Computed properties of Cs6CuAgO2 (P-6m2)

Cs6CuAgO2 was built from Cs3AgO (P63/mmc; itself made from Cs3AuO by substitution) by replacing 50% of the Ag by Cu in an ordered pattern.

r2SCAN: meta-GGA DFT (VASP), gave the structure
PBE0: hybrid DFT (Quantum ESPRESSO), at the r2SCAN geometry
PBEsol: plane-wave DFT (VASP), relaxed for itself
MACE-MPA-0: machine-learned potential, relaxed for itself

Computing times, on virtual CPUs of a shared Intel Xeon server
Method | k-points | One run
r2SCAN (VASP) | 4×4×4 | not given
PBEsol (VASP) | 4×4×4 | not given
rSCAN (Quantum ESPRESSO) | 4×4×4 | 11 min on 12 CPUs
PBE0 (Quantum ESPRESSO) | 2×2×2 | 6.6 min on 16 CPUs
MACE-MPA-0 | n/a | under 1 s on 1 CPU
One run is the wall time to compute the 10-atom cell from scratch, at fixed geometry with those k-points, plus any analysis of its bands, orbitals and charges, which differs between methods.

Band gap (eV): r2SCAN gives 1.70, PBE0 gives 3.03, PBEsol gives 1.51
Formation energy (eV/atom): r2SCAN gives −0.601, PBEsol gives −0.530, MACE-MPA-0 gives −0.565
Volume per atom (Å³): r2SCAN gives 40.22, PBEsol gives 37.93, MACE-MPA-0 gives 40.27
Bulk modulus (GPa): MACE-MPA-0 gives 7
Harmonic-mean electron mass (m_e): r2SCAN gives 0.674, PBEsol gives 0.560

In r2SCAN the valence edge is mainly O p. Local-orbital LDA in the program CP2K disagrees on the volume per atom, giving 34.88 Å³.

At 0 K, local-orbital LDA in the program CP2K finds no imaginary vibration at the zone centre, though MACE-MPA-0 finds it unstable, with imaginary vibration at the zone centre (down to 26i cm⁻¹).

data_Cs6CuAgO2
_symmetry_space_group_name_H-M 'P-6m2'
_symmetry_Int_Tables_number 187
_cell_length_a 8.041
_cell_length_b 8.041
_cell_length_c 7.182
_cell_angle_alpha 90
_cell_angle_beta 90
_cell_angle_gamma 120
loop_
_atom_site_label
_atom_site_fract_x
_atom_site_fract_y
_atom_site_fract_z
O1 0 0 0.2501
Cu1 0.6667 0.3333 0
Ag1 0.3333 0.6667 0.5
Cs1 0.1566 0.3133 0
Cs2 0.3134 0.1567 0.5